Hexagonal Zr4InSiN2 from first principles

This crystal was built from Zr4InGeN2 (P-6m2) by replacing Ge by Si.

r2SCAN: meta-GGA DFT, gave the structure
PBEsol: plane-wave DFT, relaxed for itself
PET-OMat-S: machine-learned potential, relaxed for itself

Computing times, on virtual CPUs of a shared AMD EPYC server
Method | k-points | One run
r2SCAN | 13×13×3 | 53 s on 1 CPU
PBEsol | 13×13×3 | 30 s on 1 CPU
PET-OMat-S | n/a | under 1 s on 1 CPU
One run is the wall time to compute the 8-atom cell from scratch, at fixed geometry with those k-points, plus any analysis of its bands, orbitals and charges, which differs between methods.

The resistivity is only the part that phonons cause in a perfect, ordered crystal, by the Boltzmann equation with harmonic phonons and no thermal expansion. In tests, half of 74 compounds measured 1.1 to 2 times r2SCAN's value, or 1.2 to 2.1 times PBEsol's, in part from their defects. A quarter measured more, carbides often several times as much, and a few about a third less than was computed. The mean over directions is the inverse of the mean conductivity, and is near a polycrystal's value.

Method | Formation energy (eV/atom) | Volume per atom (Å³) | Resistivity from phonons at 300 K (mean over directions), in μΩ cm | Bulk modulus (GPa)
r2SCAN | −1.234 | 16.50 | 34.6 | n/a
PBEsol | −1.255 | 16.10 | 32.8 | 158
PET-OMat-S | −1.153 | 16.65 | n/a | 136

It has no band gap in r2SCAN, and the states at the Fermi level are mainly Zr d.

At 0 K, r2SCAN finds no imaginary vibration in a supercell of 400 atoms.

data_Zr4InSiN2
_symmetry_space_group_name_H-M 'P-6m2'
_symmetry_Int_Tables_number 187
_cell_length_a 3.292
_cell_length_b 3.292
_cell_length_c 14.066
_cell_angle_alpha 90
_cell_angle_beta 90
_cell_angle_gamma 120
loop_
_atom_site_label
_atom_site_fract_x
_atom_site_fract_y
_atom_site_fract_z
N1 0.3333 0.6667 0.2637
Si1 0 0 0.5
Zr1 0.6667 0.3333 0.355
Zr2 0 0 0.1761
In1 0.6667 0.3333 0